NaPbFe2F9 (C2/c)

The starting structure is Materials Project mp-1210072.

Method
VASP relaxed the atoms and the lattice in PBE+U, with PBE PAW potentials (F, Na_pv, Fe_pv, Pb_d), a 520 eV cutoff, Gaussian smearing of 0.05 eV, U = 5.3 eV on Fe d and 4×4×3 k-points along the computed cell's own vectors. r2SCAN was run once at that geometry, with no U, from the same starting spins. The spins are collinear and spin–orbit coupling is left out, so no moment has an orbital part. An atom's moment is the part within a sphere round it, so the atoms' moments needn't add up to the cell's. In a test, such moments on V to Ni lay typically 0.2 to 0.4 μB from measured ordered moments. In a test, a search of spin orders like the one below ended with antiparallel spins for three in four known antiferromagnets, and with parallel ones for seven in eight ferromagnets.

Computing times, on virtual CPUs of a shared server
Method | k-points | Work | Runs | Total CPU time
PBE+U (VASP) | 4×4×3 | 1 cell of 26 atoms, relaxed | 6 | 4.6 h
r2SCAN (VASP) | 4×4×3 | 1 cell of 26 atoms, fixed geometry | 1 | 2.9 h
A total includes any relaxation, mostly from another method's geometry, and further runs for band edges, spin states, other properties or references, whose cells and meshes can differ.

The PBE+U formation energy is against the pure elements, each relaxed by the same method but with no U on Fe. It includes the fitted corrections of Wang et al. (2021) that the Materials Project uses: −0.462 eV for each F and −2.256 eV for each Fe. In a test on known compounds, such values lay typically 0.05 eV per atom from measured enthalpies, and over 0.18 in one case of ten. It doesn't show whether the crystal is stable against other compounds.

Structure
The crystal is monoclinic (C2/c). Its 26-atom cell in fractional coordinates:
a, b, c = 7.317, 7.317, 7.74 Å; α, β, γ = 91.59°, 91.59°, 119.26°
F 0.8933 0.1942 0.4602
F 0.1067 0.8058 0.5398
F 0.8058 0.1067 0.0398
F 0.1942 0.8933 0.9602
F 0.024 0.976 0.25
F 0.976 0.024 0.75
F 0.8969 0.5153 0.2692
F 0.1031 0.4847 0.7308
F 0.4847 0.1031 0.2308
F 0.5153 0.8969 0.7692
F 0.2788 0.5749 0.4257
F 0.7212 0.4251 0.5743
F 0.4251 0.7212 0.0743
F 0.5749 0.2788 0.9257
F 0.7805 0.7092 0.9792
F 0.2195 0.2908 0.0208
F 0.2908 0.2195 0.5208
F 0.7092 0.7805 0.4792
Na 0 0.5 0
Na 0.5 0 0.5
Fe 0 0 0.5
Fe 0 0 0
Fe 0 0.5 0.5
Fe 0.5 0 0
Pb 0.528 0.472 0.25
Pb 0.472 0.528 0.75

Spin moments in μB, in the same order of atoms:
PBE+U: 0.01 0.01 −0.01 −0.01 0.00 0.00 −0.08 −0.08 0.08 0.08 −0.08 −0.08 0.08 0.08 −0.08 −0.08 0.08 0.08 0.00 0.00 4.41 −4.41 −4.42 4.42 0.00 0.00
r2SCAN: 0.02 0.02 −0.02 −0.02 0.00 0.00 −0.10 −0.10 0.10 0.10 −0.11 −0.11 0.11 0.11 −0.10 −0.10 0.10 0.10 0.00 0.00 4.26 −4.26 −4.27 4.27 0.00 0.00

Results
Net spin moment of the 26-atom cell: PBE+U gives 0.00 μB, r2SCAN gives 0.00 μB
Formation energy: PBE+U gives −2.748 eV/atom
Volume: PBE+U gives 13.88 Å³ per atom

In PBE+U the state given has antiparallel spins that cancel, and a gap at the computed k-points. Its spins started with sizes of 5 μB on Fe. The crystal was first relaxed from a start with parallel spins, and two other patterns of signs were then tried at that geometry. The lower lay 47 meV per atom of Fe below the first state, so it was relaxed in its turn and is the one given. The first had parallel spins, with a net moment of 20.00 μB for this cell. An order that wasn't tried may lie lower. The relaxation kept the symmetry of the atoms and their starting spins. Any distortions of under 0.02 Å were then averaged out.